Relaxed structures: MnS2

Films of MnS2 with (001) faces were cut to different thicknesses. Each has the bulk's composition, and bare surfaces. The in-plane lattice was held at the bulk's, and all atoms relaxed.

The (001) surface of MnS2 (Pa-3), 5.5 Å film, spin-polarized, relaxed in PBE (Quantum ESPRESSO):
12
Lattice="5.5196 0 0 0 5.5196 0 0 0 17.0728" pbc="T T F"
S 4.84 0.733 6.37
S 3.439 3.493 6.37
Mn 5.412 2.722 7.206
Mn 2.867 5.482 7.206
S 2.067 2.064 7.453
S 0.693 4.824 7.453
S 4.827 2.064 9.62
S 3.452 4.824 9.62
Mn 2.652 2.722 9.867
Mn 0.108 5.482 9.867
S 2.08 0.733 10.703
S 0.68 3.493 10.703

The (001) surface of MnS2 (Pa-3), 11.0 Å film, spin-polarized, relaxed in PBE (Quantum ESPRESSO):
24
Lattice="5.5196 0 0 0 5.5196 0 0 0 22.5924" pbc="T T F"
S 4.846 0.851 6.299
S 3.433 3.61 6.299
Mn 2.858 0.086 7.161
Mn 5.421 2.846 7.161
S 2.107 2.182 7.678
S 0.653 4.942 7.678
S 4.83 1.974 9.349
S 3.449 4.734 9.349
Mn 2.749 2.65 9.897
Mn 0.011 5.41 9.897
S 2.122 0.536 10.559
S 0.638 3.296 10.559
S 4.882 0.536 12.033
S 3.397 3.296 12.033
Mn 5.509 2.65 12.695
Mn 2.771 5.41 12.695
S 2.07 1.974 13.243
S 0.689 4.734 13.243
S 4.867 2.182 14.914
S 3.412 4.942 14.914
Mn 0.098 0.086 15.431
Mn 2.662 2.846 15.431
S 2.086 0.851 16.293
S 0.674 3.61 16.293
